Sn3GeS4 (P2/c)

This crystal was modelled from Sn3GeSe4 (P2/c) by replacing Se by S.

Method
Structure relaxed by PBEsol in the program VASP.

Computing times, on virtual CPUs of a shared Intel Xeon server
Method | k-points | One run
PBEsol (VASP) | 4×3×4 | 3.4 min on 6 CPUs
One run is the wall time to compute the 16-atom cell from scratch, at fixed geometry with those k-points, plus any analysis of its bands, orbitals and charges, which differs between methods.

A machine-learned potential finds that this structure, once disturbed, distorts and gains at least 28 meV per atom. The formation energy's elemental references include the S8 molecule.

Structure
Monoclinic, P2/c (No. 13), with a = 6.956 Å, b = 7.999 Å, c = 6.910 Å, β = 109.2°
Ge 2f (1/2, 0.103, 1/4)
S 4g (0.271, 0.111, 0.509), 4g (0.245, 0.623, 0.496)
Sn 2e (0, 0.123, 3/4), 2e (0, 0.381, 1/4), 2f (1/2, 0.622, 1/4)

Sn has 6 S at 2.76 to 3.03 Å; Ge has 6 S at 2.55 to 3.00 Å.

Properties
Formation energy (eV/atom): PBEsol gives −0.401
Volume per atom (Å³): PBEsol gives 22.69

It has no band gap in PBEsol. r2SCAN in the program VASP has no result, as its relaxation didn't settle in 14 steps. r2SCAN-L in the program VASP has no result, as its relaxation didn't settle in 14 steps.